Relaxed structures: Pd

Films of Pd with (001) faces were cut to different thicknesses. Each has the bulk's composition, and bare surfaces. The in-plane lattice was held at the bulk's, and all atoms relaxed.

Pd (Fd-3m), relaxed in r2SCAN (VASP):
{"group": "Fd-3m", "origin": 2, "cell": {"a": 7.244}, "sites": [["Pd", "8a", 0.125, 0.125, 0.125], ["Pd", "16d", 0, 0, 0.5]]}

The (001) surface of Pd (Fd-3m), 4.8 Å film, relaxed in r2SCAN (VASP):
8
Lattice="5.1219 0 0 0 5.1219 0 0 0 16.5855" pbc="T T F"
Pd 1.244 0 6.477
Pd 3.878 0 6.477
Pd 0 2.561 7.577
Pd 2.561 1.28 8.293
Pd 2.561 3.841 8.293
Pd 0 0 9.009
Pd 1.244 2.561 10.108
Pd 3.878 2.561 10.108

The (001) surface of Pd (Fd-3m), 4.8 Å film, relaxed in PBEsol (VASP):
8
Lattice="5.07 0 0 0 5.07 0 0 0 16.5855" pbc="T T F"
Pd 1.231 0 6.486
Pd 3.838 0 6.486
Pd 0 2.535 7.603
Pd 2.535 1.267 8.293
Pd 2.535 3.802 8.293
Pd 0 0 8.983
Pd 1.231 2.535 10.099
Pd 3.838 2.535 10.099

The (001) surface of Pd (Fd-3m), 6.6 Å film, relaxed in r2SCAN (VASP):
11
Lattice="5.1219 0 0 0 5.1219 0 0 0 18.3783" pbc="T T F"
Pd 1.235 0 6.482
Pd 3.887 0 6.482
Pd 0 2.561 7.537
Pd 2.561 1.283 8.278
Pd 2.561 3.839 8.278
Pd 0 0 9.189
Pd 1.283 2.561 10.1
Pd 3.839 2.561 10.1
Pd 2.561 0 10.842
Pd 0 1.235 11.897
Pd 0 3.887 11.897

The (001) surface of Pd (Fd-3m), 6.6 Å film, relaxed in PBEsol (VASP):
11
Lattice="5.07 0 0 0 5.07 0 0 0 18.3783" pbc="T T F"
Pd 1.222 0 6.504
Pd 3.848 0 6.504
Pd 0 2.535 7.575
Pd 2.535 1.27 8.283
Pd 2.535 3.8 8.283
Pd 0 0 9.189
Pd 1.27 2.535 10.096
Pd 3.8 2.535 10.096
Pd 2.535 0 10.804
Pd 0 1.222 11.874
Pd 0 3.848 11.874

The (001) surface of Pd (Fd-3m), 8.4 Å film, relaxed in r2SCAN (VASP):
14
Lattice="5.1219 0 0 0 5.1219 0 0 0 20.1711" pbc="T T F"
Pd 1.234 0 6.453
Pd 3.888 0 6.453
Pd 0 2.561 7.575
Pd 2.561 1.278 8.255
Pd 2.561 3.844 8.255
Pd 0 0 9.16
Pd 1.28 2.561 10.086
Pd 3.841 2.561 10.086
Pd 2.561 0 11.011
Pd 0 1.278 11.916
Pd 0 3.844 11.916
Pd 2.561 2.561 12.596
Pd 1.327 0 13.718
Pd 3.795 0 13.718

The (001) surface of Pd (Fd-3m), 8.4 Å film, relaxed in PBEsol (VASP):
14
Lattice="5.07 0 0 0 5.07 0 0 0 20.1711" pbc="T T F"
Pd 1.222 0 6.485
Pd 3.848 0 6.485
Pd 0 2.535 7.609
Pd 2.535 1.263 8.272
Pd 2.535 3.807 8.272
Pd 0 0 9.173
Pd 1.267 2.535 10.086
Pd 3.802 2.535 10.086
Pd 2.535 0 10.998
Pd 0 1.263 11.899
Pd 0 3.807 11.899
Pd 2.535 2.535 12.562
Pd 1.313 0 13.686
Pd 3.757 0 13.686
